Relaxed structures from a DFT study of interstitial Fe in HfO2 (P42/nmc)

They can include metastable forms and reference structures, such as a clean host or a free molecule. Learned potentials proposed many of the starting structures, and made any amorphous part.

A periodic cell (FeHf20O40, charge +2), relaxed in r2SCAN:
61
Lattice="3.5764 7.1528 -5.2019 3.5764 7.1528 5.2019 7.1528 -3.5764 -5.2019" pbc="T T T"
O 9.86 2.739 -8.106
O 8.049 4.46 -7.609
Hf 9.885 4.484 -6.558
Hf 6.265 4.424 -6.539
O 6.261 6.174 -5.562
O 6.21 2.654 -5.512
O 9.878 2.712 -5.508
O 9.765 6.301 -5.501
O 13.561 9.867 -5.513
O 8.008 0.964 -5.066
O 8.079 4.405 -5.063
O 4.464 4.39 -5.03
O 11.611 8.123 -5.021
O 4.806 8.046 -4.665
O 7.709 8.046 -4.667
Hf 8.021 -0.746 -4.01
Hf 8.053 2.684 -3.973
Hf 4.44 6.111 -3.998
Hf 8.083 6.113 -4.004
Hf 8.085 9.98 -4
Hf 4.493 2.676 -3.861
Hf 11.635 6.371 -3.88
Hf 11.631 9.833 -3.886
Fe 6.26 8.044 -3.311
O 6.258 6.109 -3.018
O 6.265 9.978 -3.017
O 6.309 -0.967 -2.895
O 2.674 2.605 -2.905
O 6.296 2.689 -2.898
O 9.807 2.674 -2.895
O 9.795 6.335 -2.896
O 9.817 9.772 -2.909
O 8.072 0.888 -2.443
O 4.45 4.439 -2.422
O 8.034 4.476 -2.439
O 11.63 8.057 -2.409
O 8.077 11.65 -2.424
O 4.523 0.906 -2.187
O 4.671 8.019 -2.154
O 7.852 8.065 -2.157
Hf 6.358 0.896 -1.378
Hf 6.228 4.438 -1.356
Hf 9.744 4.466 -1.373
Hf 9.796 8.033 -1.358
Hf 6.3 11.656 -1.356
Hf 2.686 0.896 -1.294
Hf 2.685 4.518 -1.339
Hf 6.262 8.046 -0.852
O 2.666 2.768 -0.361
O 6.107 2.649 -0.316
O 9.906 6.215 -0.298
O 6.307 6.159 -0.224
O 6.204 9.934 -0.227
O 8.057 4.393 0.184
O 4.47 4.547 0.172
O 8.055 8.003 0.414
O 4.46 8.089 0.414
Hf 8.047 6.147 1.322
Hf 4.459 6.261 1.34
O 6.275 6.333 2.3
O 4.426 8.034 3.016

A periodic cell (FeHf20O40, charge +2, atomic moments summing to 2 μB), relaxed in r2SCAN:
61
Lattice="3.5764 7.1528 -5.2019 3.5764 7.1528 5.2019 7.1528 -3.5764 -5.2019" pbc="T T T"
O 9.81 2.706 -8.071
O 8.007 4.446 -7.592
Hf 6.236 4.443 -6.507
Hf 9.803 4.446 -6.534
O 6.343 6.217 -5.555
O 6.245 2.642 -5.483
O 9.876 2.693 -5.464
O 9.833 6.233 -5.454
O 13.56 9.874 -5.475
O 8.059 0.904 -4.974
O 4.5 4.416 -4.989
O 8.067 4.395 -5.02
O 11.618 8.11 -4.953
O 8.047 8.034 -4.823
O 4.808 8.054 -4.672
Hf 8.131 6.124 -3.987
Hf 8.113 9.971 -3.999
Hf 7.92 -0.781 -3.878
Hf 4.488 2.657 -3.868
Hf 8.019 2.66 -3.945
Hf 4.376 6.114 -3.935
Hf 11.635 6.354 -3.867
Hf 11.586 9.847 -3.868
Fe 6.338 8.048 -3.464
O 6.246 6.191 -3.018
O 6.259 9.906 -3.008
O 2.675 2.651 -2.889
O 6.277 2.689 -2.865
O 9.807 9.771 -2.865
O 6.204 -0.931 -2.843
O 9.769 2.665 -2.85
O 9.823 6.281 -2.848
O 4.454 4.48 -2.391
O 8.02 4.503 -2.413
O 8.038 11.635 -2.384
O 8.023 0.834 -2.341
O 4.496 0.922 -2.289
O 11.61 8.037 -2.338
O 7.883 8.028 -2.242
O 4.515 8.073 -2.153
Hf 2.692 0.893 -1.321
Hf 6.256 0.88 -1.282
Hf 2.677 4.48 -1.301
Hf 6.233 4.455 -1.34
Hf 9.737 4.481 -1.348
Hf 9.781 8.026 -1.329
Hf 6.261 11.672 -1.312
Hf 6.208 8.058 -0.957
O 2.816 2.715 -0.35
O 6.204 2.702 -0.279
O 6.332 6.192 -0.26
O 9.92 6.214 -0.249
O 6.24 9.921 -0.237
O 8.08 4.417 0.209
O 4.507 4.556 0.208
O 8.051 8.017 0.334
O 4.544 8.069 0.443
Hf 7.997 6.182 1.303
Hf 4.419 6.267 1.364
O 6.245 6.29 2.305
O 4.428 8.008 3.03

A periodic cell (FeHf20O40, charge +2, atomic moments summing to 3.9 μB), relaxed in r2SCAN:
61
Lattice="3.5764 7.1528 -5.2019 3.5764 7.1528 5.2019 7.1528 -3.5764 -5.2019" pbc="T T T"
O 9.855 2.736 -8.083
O 8.034 4.445 -7.567
Hf 6.265 4.438 -6.496
Hf 9.849 4.472 -6.526
O 6.291 2.634 -5.486
O 9.835 2.711 -5.481
O 6.206 6.214 -5.525
O 13.535 9.804 -5.496
O 9.782 6.268 -5.439
O 8.074 0.899 -4.983
O 4.481 4.34 -5.024
O 8.043 4.436 -4.987
O 11.582 8.111 -4.973
O 7.916 8.03 -4.742
Hf 8.037 2.668 -3.969
Hf 4.378 6.045 -4.012
Hf 7.892 -0.783 -3.883
Hf 8.197 6.117 -3.9
Hf 11.662 6.35 -3.909
Hf 11.626 9.831 -3.852
Hf 4.484 2.632 -3.822
Fe 6.271 8.045 -3.541
O 6.217 6.173 -2.973
O 6.298 9.921 -2.972
O 2.656 2.631 -2.874
O 9.779 2.639 -2.868
O 6.304 2.713 -2.869
O 9.822 9.782 -2.877
O 6.187 -0.89 -2.83
O 9.899 6.258 -2.832
O 8.024 0.829 -2.367
O 4.44 4.454 -2.412
O 8.064 4.534 -2.367
O 11.644 8.07 -2.365
O 8.077 11.631 -2.41
O 4.496 0.981 -2.225
O 7.971 7.936 -2.179
O 4.549 8.18 -2.181
Hf 6.232 4.477 -1.368
Hf 6.28 11.616 -1.374
Hf 2.678 0.89 -1.311
Hf 6.289 0.895 -1.291
Hf 2.681 4.485 -1.289
Hf 9.795 4.462 -1.293
Hf 9.829 8.028 -1.328
Hf 6.264 8.049 -0.989
O 2.776 2.715 -0.323
O 6.146 2.706 -0.29
O 6.334 6.195 -0.246
O 9.89 6.237 -0.235
O 6.202 9.901 -0.232
O 8.095 4.397 0.229
O 4.487 4.595 0.179
O 8.024 8.023 0.386
O 4.491 8.067 0.381
O 1.047 0.901 0.453
Hf 4.57 2.891 1.192
Hf 8.003 6.161 1.293
Hf 4.437 6.305 1.379
O 6.276 6.296 2.321
O 4.436 7.949 2.975

A periodic cell (FeHf20O40, charge +4, atomic moments summing to 1.9 μB), relaxed in r2SCAN:
61
Lattice="3.5764 7.1528 -5.2019 3.5764 7.1528 5.2019 7.1528 -3.5764 -5.2019" pbc="T T T"
O 9.833 2.736 -8.071
O 8.034 4.46 -7.632
Hf 6.233 4.433 -6.556
Hf 9.859 4.445 -6.55
O 6.346 6.157 -5.565
O 6.16 2.68 -5.467
O 9.943 2.67 -5.477
O 9.767 6.292 -5.479
O 13.617 9.935 -5.477
O 7.966 1.004 -5.121
O 8.136 4.34 -5.126
O 11.646 8.146 -5.056
O 4.445 4.417 -5.035
O 4.899 8.032 -4.569
O 7.625 8.05 -4.563
Hf 7.959 -0.688 -4.073
Hf 8.138 6.038 -4.082
Hf 8.053 2.674 -3.959
Hf 4.374 6.085 -3.959
Hf 8.13 10.002 -3.965
Hf 4.538 2.694 -3.856
Hf 11.608 9.823 -3.869
Hf 11.658 6.379 -3.829
Fe 6.261 8.036 -3.275
O 6.296 6.261 -3.066
O 6.22 9.813 -3.051
O 6.327 -0.992 -2.872
O 2.727 2.674 -2.876
O 9.761 6.362 -2.875
O 9.819 9.77 -2.858
O 6.32 2.629 -2.833
O 9.791 2.743 -2.842
O 8.139 0.838 -2.509
O 7.968 4.523 -2.512
O 4.525 4.503 -2.436
O 11.625 8.054 -2.421
O 7.999 11.588 -2.441
O 4.528 0.851 -2.13
O 4.724 7.919 -2.085
O 7.79 8.149 -2.079
Hf 6.401 0.849 -1.418
Hf 2.705 4.488 -1.364
Hf 9.703 4.507 -1.421
Hf 2.689 0.889 -1.286
Hf 6.244 4.366 -1.265
Hf 9.8 8.055 -1.341
Hf 6.285 11.713 -1.256
Hf 6.258 8.045 -0.702
O 6.075 2.574 -0.258
O 2.629 2.778 -0.346
O 9.898 6.212 -0.269
O 6.337 6.131 -0.201
O 6.195 9.954 -0.19
O 8.031 4.352 0.143
O 4.513 4.516 0.163
O 8.048 7.996 0.481
O 4.473 8.088 0.48
Hf 8.014 6.116 1.35
Hf 4.412 6.229 1.331
O 6.218 6.298 2.316
O 4.424 8.151 3.072

A periodic cell (FeHf20O40, charge +4, atomic moments summing to 3.8 μB), relaxed in r2SCAN:
61
Lattice="3.5764 7.1528 -5.2019 3.5764 7.1528 5.2019 7.1528 -3.5764 -5.2019" pbc="T T T"
O 9.847 2.75 -8.084
O 8.021 4.451 -7.632
Hf 6.218 4.434 -6.56
Hf 9.856 4.435 -6.563
O 6.31 6.156 -5.555
O 6.158 2.677 -5.469
O 9.941 2.673 -5.474
O 9.798 6.264 -5.48
O 13.583 9.912 -5.486
O 7.978 1.001 -5.125
O 8.12 4.346 -5.131
O 4.448 4.417 -5.056
O 11.624 8.138 -5.048
O 4.836 8.043 -4.619
O 7.699 8.039 -4.628
Hf 7.944 -0.7 -4.087
Hf 8.152 6.052 -4.097
Hf 8.054 2.675 -3.967
Hf 4.378 6.096 -3.997
Hf 8.133 9.987 -4.007
Hf 4.545 2.719 -3.854
Hf 11.612 9.826 -3.882
Hf 11.656 6.383 -3.812
Fe 6.264 8.038 -3.236
O 6.297 6.266 -3.068
O 6.222 9.812 -3.057
O 6.329 -1.02 -2.877
O 2.74 2.677 -2.866
O 9.759 6.391 -2.878
O 9.811 9.752 -2.875
O 6.324 2.633 -2.838
O 9.788 2.735 -2.842
O 8.125 0.826 -2.505
O 4.537 4.51 -2.455
O 7.983 4.535 -2.51
O 7.989 11.579 -2.46
O 11.64 8.062 -2.421
O 4.533 0.814 -2.136
O 4.724 7.933 -2.037
O 7.782 8.139 -2.04
Hf 6.394 0.842 -1.403
Hf 2.722 4.488 -1.367
Hf 9.709 4.512 -1.404
Hf 9.808 8.066 -1.353
Hf 2.689 0.89 -1.286
Hf 6.263 4.379 -1.284
Hf 6.267 11.703 -1.274
Hf 6.252 8.045 -0.591
O 6.109 2.599 -0.274
O 2.653 2.777 -0.34
O 9.871 6.239 -0.271
O 6.339 6.112 -0.183
O 6.186 9.971 -0.175
O 4.505 4.512 0.139
O 8.053 4.365 0.15
O 8.018 8.008 0.513
O 4.5 8.074 0.525
Hf 4.405 6.199 1.334
Hf 8.018 6.117 1.37
O 6.205 6.291 2.329
O 4.418 8.185 3.078

A periodic cell (FeHf20O40, atomic moments summing to 2 μB), relaxed in r2SCAN:
61
Lattice="3.5764 7.1528 -5.2019 3.5764 7.1528 5.2019 7.1528 -3.5764 -5.2019" pbc="T T T"
O 9.827 2.715 -8.089
O 8.037 4.488 -7.555
Hf 9.867 4.474 -6.558
Hf 6.28 4.433 -6.483
O 6.235 6.236 -5.558
O 6.226 2.644 -5.501
O 9.849 2.723 -5.495
O 9.806 6.236 -5.478
O 13.444 9.807 -5.497
O 8.07 0.946 -4.982
O 4.479 4.42 -5.01
O 8.008 4.429 -4.972
O 7.992 8.04 -4.855
O 11.551 8.065 -4.939
Hf 8.025 -0.805 -3.954
Hf 4.436 6.174 -3.97
Hf 8.088 9.914 -3.972
Hf 4.48 2.683 -3.892
Hf 8.062 2.686 -3.908
Hf 8.082 6.177 -3.936
Hf 11.625 6.295 -3.888
Hf 11.629 9.829 -3.916
Fe 6.26 8.048 -3.467
O 6.251 6.015 -2.964
O 6.274 10.08 -2.968
O 6.277 -0.931 -2.868
O 2.672 2.58 -2.928
O 9.847 2.618 -2.903
O 6.271 2.756 -2.91
O 9.833 6.302 -2.871
O 9.847 9.789 -2.893
O 4.406 4.417 -2.387
O 11.644 8.027 -2.359
O 8.129 11.675 -2.39
O 4.531 0.93 -2.273
O 8.009 0.935 -2.345
O 8.107 4.438 -2.338
O 4.544 8.026 -2.245
O 7.981 8.046 -2.245
Hf 2.697 0.895 -1.353
Hf 6.235 4.457 -1.4
Hf 9.819 8.045 -1.362
Hf 6.303 11.63 -1.396
Hf 6.291 0.885 -1.269
Hf 2.673 4.511 -1.289
Hf 9.834 4.474 -1.262
Hf 6.262 8.04 -1.036
O 2.664 2.706 -0.36
O 6.216 2.704 -0.299
O 6.286 6.171 -0.266
O 9.853 6.285 -0.274
O 6.213 9.91 -0.279
O 4.44 4.513 0.195
O 8.113 4.446 0.267
O 8.013 8.032 0.347
O 4.491 8.055 0.342
O 0.905 0.899 0.351
Hf 4.488 6.249 1.31
Hf 8.067 6.215 1.31
O 6.289 6.367 2.281
O 4.434 8.028 2.926

A periodic cell (FeHf20O40, charge +1, atomic moments summing to 3 μB), relaxed in r2SCAN:
61
Lattice="3.5764 7.1528 -5.2019 3.5764 7.1528 5.2019 7.1528 -3.5764 -5.2019" pbc="T T T"
O 9.809 2.728 -8.071
O 8.016 4.482 -7.536
Hf 9.837 4.458 -6.557
Hf 6.264 4.472 -6.462
O 6.266 2.654 -5.479
O 9.868 2.703 -5.488
O 6.277 6.305 -5.513
O 13.447 9.788 -5.487
O 9.843 6.214 -5.449
O 4.518 4.436 -4.973
O 8.032 4.436 -4.956
O 8.101 0.91 -4.945
O 11.567 8.063 -4.931
O 8.147 8.04 -4.85
Hf 7.941 -0.812 -3.88
Hf 4.483 2.672 -3.9
Hf 8.033 2.675 -3.912
Hf 4.38 6.161 -3.928
Hf 8.147 6.159 -3.894
Hf 11.628 6.288 -3.912
Fe 6.272 8.047 -3.886
Hf 11.617 9.835 -3.898
Hf 8.135 9.945 -3.931
O 6.251 6.168 -2.954
O 2.672 2.621 -2.906
O 9.812 2.599 -2.891
O 6.266 2.756 -2.883
O 9.855 9.794 -2.86
O 6.265 9.916 -2.945
O 6.216 -0.928 -2.837
O 9.869 6.289 -2.836
O 4.417 4.47 -2.368
O 8.09 11.622 -2.365
O 4.51 0.929 -2.318
O 7.99 0.873 -2.329
O 8.094 4.486 -2.332
O 7.989 8.029 -2.301
O 11.647 8.038 -2.329
O 4.524 8.063 -2.308
Hf 2.664 0.89 -1.446
Hf 6.236 4.48 -1.379
Hf 9.816 8.054 -1.354
Hf 6.259 11.62 -1.382
Hf 2.667 4.459 -1.257
Hf 6.239 0.885 -1.227
Hf 9.831 4.483 -1.233
Hf 6.258 8.054 -1.158
O 2.734 2.631 -0.307
O 6.252 2.733 -0.278
O 6.314 6.217 -0.292
O 6.246 9.886 -0.278
O 9.846 6.3 -0.246
O 4.467 4.515 0.219
O 0.846 0.902 0.323
O 8.13 4.454 0.277
O 8.014 8.049 0.296
O 4.53 8.051 0.296
Hf 8.027 6.232 1.291
Hf 4.436 6.275 1.298
O 6.252 6.32 2.288
O 4.411 8.007 2.872

A periodic cell (FeHf20O40, charge +3, atomic moments summing to 1 μB), relaxed in r2SCAN:
61
Lattice="3.5764 7.1528 -5.2019 3.5764 7.1528 5.2019 7.1528 -3.5764 -5.2019" pbc="T T T"
O 9.859 2.745 -8.097
O 8.045 4.455 -7.623
Hf 9.877 4.475 -6.557
Hf 6.253 4.431 -6.549
O 6.269 6.167 -5.566
O 6.205 2.661 -5.5
O 9.888 2.703 -5.499
O 9.76 6.309 -5.493
O 13.589 9.891 -5.503
O 7.997 0.971 -5.09
O 8.096 4.394 -5.089
O 4.456 4.384 -5.035
O 11.627 8.141 -5.044
O 4.855 8.046 -4.633
O 7.667 8.046 -4.636
Hf 7.98 -0.719 -4.024
Hf 8.051 2.682 -3.988
Hf 4.415 6.082 -3.996
Hf 8.119 6.084 -4.023
Hf 8.107 10.008 -3.996
Hf 4.51 2.667 -3.854
Hf 11.649 6.388 -3.883
Hf 11.627 9.834 -3.874
Fe 6.261 8.046 -3.338
O 6.267 6.199 -3.035
O 6.255 9.892 -3.036
O 6.3 -0.965 -2.888
O 2.686 2.629 -2.901
O 6.312 2.663 -2.877
O 9.788 2.7 -2.876
O 9.799 6.331 -2.889
O 9.816 9.768 -2.897
O 8.099 0.855 -2.472
O 8.003 4.509 -2.471
O 4.481 4.465 -2.435
O 11.632 8.061 -2.422
O 8.044 11.626 -2.436
O 4.522 0.903 -2.178
O 4.69 8.017 -2.145
O 7.832 8.075 -2.145
Hf 6.372 0.886 -1.403
Hf 9.729 4.478 -1.401
Hf 9.801 8.041 -1.357
Hf 2.685 0.894 -1.302
Hf 6.232 4.415 -1.323
Hf 2.695 4.509 -1.349
Hf 6.292 11.679 -1.322
Hf 6.261 8.046 -0.805
O 2.669 2.774 -0.365
O 6.084 2.628 -0.303
O 9.917 6.206 -0.291
O 6.317 6.153 -0.217
O 6.199 9.939 -0.22
O 8.045 4.376 0.159
O 4.483 4.553 0.167
O 8.055 7.997 0.423
O 4.463 8.094 0.424
Hf 8.028 6.129 1.32
Hf 4.438 6.27 1.347
O 6.26 6.31 2.303
O 4.426 8.038 3.025

A periodic cell (FeHf20O40, charge +3, atomic moments summing to 2.9 μB), relaxed in r2SCAN:
61
Lattice="3.5764 7.1528 -5.2019 3.5764 7.1528 5.2019 7.1528 -3.5764 -5.2019" pbc="T T T"
O 9.826 2.711 -8.098
O 8.016 4.438 -7.652
Hf 6.226 4.44 -6.559
Hf 9.815 4.444 -6.575
O 6.297 6.178 -5.567
O 6.21 2.656 -5.502
O 9.882 2.7 -5.478
O 9.803 6.26 -5.494
O 13.592 9.901 -5.492
O 8.013 0.949 -5.072
O 8.073 4.382 -5.11
O 4.466 4.396 -5.044
O 11.614 8.145 -5.034
O 7.866 8.035 -4.728
O 4.877 8.054 -4.597
Hf 8.167 6.083 -4.068
Hf 7.928 -0.73 -3.99
Hf 8.041 2.676 -3.996
Hf 4.383 6.086 -3.99
Hf 4.512 2.661 -3.857
Hf 11.659 6.407 -3.881
Hf 11.594 9.845 -3.884
Fe 6.314 8.043 -3.312
O 6.271 6.248 -3.056
O 6.253 9.834 -3.05
O 6.245 -0.941 -2.886
O 2.691 2.686 -2.889
O 6.313 2.65 -2.878
O 9.765 2.706 -2.857
O 9.817 6.3 -2.883
O 9.798 9.771 -2.9
O 7.993 4.532 -2.501
O 8.084 0.813 -2.445
O 4.501 4.501 -2.446
O 11.615 8.065 -2.405
O 8.005 11.607 -2.445
O 4.507 0.923 -2.232
O 4.568 8.007 -2.066
O 7.843 8.06 -2.133
Hf 6.332 0.876 -1.378
Hf 2.7 4.5 -1.354
Hf 9.718 4.491 -1.41
Hf 9.794 8.044 -1.353
Hf 2.706 0.897 -1.28
Hf 6.251 4.436 -1.338
Hf 6.273 11.698 -1.304
Hf 6.205 8.058 -0.813
O 2.748 2.765 -0.359
O 6.132 2.667 -0.312
O 9.922 6.21 -0.282
O 6.34 6.164 -0.236
O 6.198 9.952 -0.223
O 8.061 4.387 0.138
O 4.504 4.575 0.151
O 8.043 8.008 0.406
O 4.54 8.087 0.52
Hf 4.551 2.859 1.146
Hf 7.997 6.141 1.295
Hf 4.421 6.26 1.366
O 6.246 6.266 2.307
O 4.44 8.013 3.09

A periodic cell (FeHf20O40, charge +3, atomic moments summing to 4.8 μB), relaxed in r2SCAN:
61
Lattice="3.5764 7.1528 -5.2019 3.5764 7.1528 5.2019 7.1528 -3.5764 -5.2019" pbc="T T T"
O 9.842 2.744 -8.096
O 8.031 4.452 -7.619
Hf 9.873 4.461 -6.567
Hf 6.258 4.441 -6.526
O 6.275 6.206 -5.554
O 6.234 2.647 -5.491
O 9.88 2.708 -5.492
O 9.777 6.28 -5.478
O 13.569 9.845 -5.504
O 8.042 0.947 -5.064
O 8.075 4.39 -5.076
O 4.486 4.371 -5.046
O 11.597 8.132 -5.028
O 7.817 8.038 -4.69
O 4.742 8.054 -4.698
Hf 7.922 -0.715 -3.977
Hf 8.039 2.673 -3.983
Hf 4.372 6.048 -4
Hf 8.172 6.055 -4
Hf 11.648 6.395 -3.89
Hf 11.611 9.837 -3.879
Hf 4.503 2.663 -3.844
Fe 6.282 8.041 -3.518
O 6.258 6.167 -3.023
O 6.261 9.914 -3.007
O 6.258 -0.961 -2.871
O 2.672 2.622 -2.886
O 6.308 2.703 -2.872
O 9.776 2.656 -2.871
O 9.832 6.316 -2.871
O 9.813 9.77 -2.89
O 8.046 4.513 -2.453
O 8.044 0.846 -2.442
O 4.453 4.469 -2.439
O 11.632 8.065 -2.407
O 8.058 11.629 -2.439
O 4.524 0.935 -2.207
O 4.651 8.038 -2.139
O 7.862 8.041 -2.128
Hf 2.684 0.894 -1.362
Hf 6.238 4.461 -1.367
Hf 9.751 4.467 -1.351
Hf 9.787 8.046 -1.361
Hf 6.277 11.646 -1.365
Hf 6.333 0.901 -1.342
Hf 2.681 4.496 -1.322
Hf 6.255 8.057 -0.821
O 2.741 2.736 -0.342
O 6.115 2.679 -0.3
O 9.899 6.229 -0.272
O 6.341 6.169 -0.229
O 6.205 9.943 -0.209
O 8.073 4.385 0.168
O 4.492 4.591 0.153
O 8.03 8.011 0.427
O 4.492 8.095 0.426
Hf 4.56 2.911 1.186
Hf 8.015 6.13 1.305
Hf 4.425 6.292 1.36
O 6.261 6.315 2.305
O 4.416 7.992 2.999

A periodic cell (FeHf20O40, charge +6, atomic moments summing to 1.9 μB), relaxed in r2SCAN:
61
Lattice="3.5764 7.1528 -5.2019 3.5764 7.1528 5.2019 7.1528 -3.5764 -5.2019" pbc="T T T"
O 10.013 2.807 -7.94
O 8.067 4.419 -7.584
Hf 6.236 4.318 -6.545
Hf 9.859 4.559 -6.465
O 6.244 2.611 -5.391
O 6.272 6.022 -5.404
O 9.773 6.364 -5.369
O 13.586 9.91 -5.36
O 9.896 2.746 -5.35
O 8.07 0.889 -5.131
O 4.444 4.331 -5.054
O 8.154 4.378 -5.057
O 11.642 8.187 -5.056
O 4.887 8.046 -4.712
O 7.628 8.049 -4.7
Hf 8.073 2.618 -3.969
Hf 4.505 6.02 -4.011
Hf 8.081 6.059 -3.987
Hf 11.535 6.437 -3.96
Hf 7.782 -0.791 -3.943
Hf 4.611 2.598 -3.886
Hf 8.291 9.953 -3.904
Hf 11.778 9.871 -3.812
Fe 6.257 8.246 -3.437
O 2.679 2.579 -2.9
O 6.265 6.499 -2.896
O 6.168 -0.959 -2.77
O 6.348 2.57 -2.814
O 9.743 6.418 -2.794
O 9.96 9.758 -2.782
O 9.725 2.652 -2.744
O 4.57 4.477 -2.489
O 7.935 4.563 -2.461
O 11.746 8.068 -2.465
O 8.114 0.715 -2.446
O 8 11.526 -2.419
O 4.477 0.82 -2.255
O 4.76 8.496 -2.225
O 7.715 8.537 -2.217
Hf 6.356 0.892 -1.415
O 2.689 2.657 -1.406
Hf 9.687 4.47 -1.388
Hf 2.655 0.575 -1.349
Hf 2.8 4.725 -1.342
Hf 9.961 8.022 -1.327
Hf 6.223 4.375 -1.213
Hf 6.264 11.711 -1.215
Hf 6.237 8.044 -0.809
O 6.086 2.594 -0.24
O 9.89 6.178 -0.222
O 6.209 6.151 -0.136
O 6.169 9.912 -0.091
O 4.397 4.463 0.14
O 8.011 4.377 0.174
O 8.038 7.955 0.34
O 4.417 8.09 0.378
O 2.671 2.83 1.417
Hf 7.965 6.136 1.352
Hf 4.361 6.252 1.377
O 6.207 6.178 2.407
O 4.383 7.922 2.985

A periodic cell (FeHf20O40, charge +6, atomic moments summing to 3.8 μB), relaxed in r2SCAN:
61
Lattice="3.5764 7.1528 -5.2019 3.5764 7.1528 5.2019 7.1528 -3.5764 -5.2019" pbc="T T T"
O 10.006 2.791 -7.936
O 8.063 4.399 -7.585
Hf 6.24 4.313 -6.524
Hf 9.867 4.546 -6.481
O 6.243 2.594 -5.375
O 6.272 6.03 -5.383
O 9.805 6.325 -5.358
O 9.911 2.762 -5.331
O 13.574 9.898 -5.336
O 8.084 0.89 -5.101
O 8.119 4.369 -5.053
O 4.453 4.321 -5.049
O 11.626 8.187 -5.033
O 7.769 8.038 -4.797
O 4.895 8.044 -4.669
Hf 4.497 6.001 -4
Hf 8.107 6.057 -4.004
Hf 7.78 -0.784 -3.895
Hf 4.607 2.577 -3.869
Hf 8.068 2.63 -3.947
Hf 11.533 6.457 -3.936
Hf 8.303 9.959 -3.926
Hf 11.763 9.877 -3.808
Fe 6.292 8.225 -3.437
O 2.667 2.578 -2.879
O 6.262 6.482 -2.871
O 6.139 -0.944 -2.758
O 6.347 2.574 -2.799
O 9.745 6.423 -2.774
O 9.938 9.739 -2.765
O 9.713 2.637 -2.72
O 4.565 4.47 -2.479
O 7.949 4.561 -2.461
O 8.091 0.703 -2.404
O 11.748 8.075 -2.442
O 8 11.531 -2.409
O 4.478 0.858 -2.304
O 7.647 8.534 -2.23
O 4.66 8.479 -2.12
Hf 6.321 0.899 -1.37
O 2.676 2.659 -1.386
Hf 9.689 4.466 -1.362
Hf 2.681 0.576 -1.341
Hf 2.802 4.732 -1.321
Hf 9.992 8.009 -1.295
Hf 6.239 4.394 -1.232
Hf 6.256 11.707 -1.2
Hf 6.165 8.035 -0.737
O 6.142 2.642 -0.227
O 9.915 6.18 -0.198
O 6.189 6.131 -0.11
O 6.163 9.92 -0.068
O 4.38 4.456 0.149
O 8.039 4.398 0.176
O 8.021 7.95 0.311
O 4.456 8.083 0.486
Hf 7.967 6.143 1.349
O 2.674 2.828 1.43
Hf 4.358 6.228 1.425
O 6.227 6.173 2.429
O 4.388 7.869 3.062

A periodic cell (FeHf20O40, charge +5, atomic moments summing to 1 μB), relaxed in r2SCAN:
61
Lattice="3.5764 7.1528 -5.2019 3.5764 7.1528 5.2019 7.1528 -3.5764 -5.2019" pbc="T T T"
O 10.003 2.791 -7.939
O 8.079 4.422 -7.564
Hf 6.244 4.323 -6.543
Hf 9.884 4.569 -6.465
O 6.234 2.62 -5.399
O 6.268 6.023 -5.394
O 9.788 6.364 -5.377
O 13.57 9.906 -5.361
O 9.894 2.756 -5.35
O 8.059 0.903 -5.129
O 4.434 4.348 -5.03
O 8.149 4.394 -5.025
O 11.638 8.19 -5.049
O 4.863 8.044 -4.742
O 7.649 8.043 -4.738
Hf 8.078 2.624 -3.961
Hf 4.519 6.046 -3.987
Hf 8.056 6.08 -3.957
Hf 11.53 6.438 -3.974
Hf 7.821 -0.801 -3.943
Hf 4.604 2.605 -3.888
Hf 8.257 9.933 -3.913
Hf 11.772 9.875 -3.81
Fe 6.256 8.232 -3.449
O 2.665 2.571 -2.92
O 6.263 6.427 -2.85
O 6.176 -0.945 -2.774
O 6.342 2.578 -2.827
O 9.739 2.638 -2.752
O 9.753 6.403 -2.803
O 9.957 9.775 -2.793
O 4.542 4.451 -2.472
O 11.732 8.068 -2.464
O 8.104 0.729 -2.43
O 7.963 4.535 -2.43
O 8.012 11.527 -2.402
O 4.474 0.835 -2.265
O 4.72 8.449 -2.227
O 7.775 8.475 -2.224
Hf 6.344 0.902 -1.409
O 2.665 2.656 -1.426
Hf 9.709 4.467 -1.367
Hf 2.659 0.576 -1.333
Hf 2.781 4.725 -1.327
Hf 9.929 8.026 -1.336
Hf 6.218 4.401 -1.223
Hf 6.269 11.714 -1.224
Hf 6.25 8.027 -0.863
O 6.089 2.615 -0.251
O 9.891 6.189 -0.225
O 6.212 6.16 -0.121
O 6.166 9.903 -0.141
O 4.404 4.475 0.142
O 8.014 4.391 0.196
O 8.036 7.96 0.34
O 4.425 8.089 0.378
O 2.674 2.879 1.394
Hf 7.98 6.151 1.357
Hf 4.374 6.253 1.376
O 6.221 6.178 2.417
O 4.39 7.9 2.981
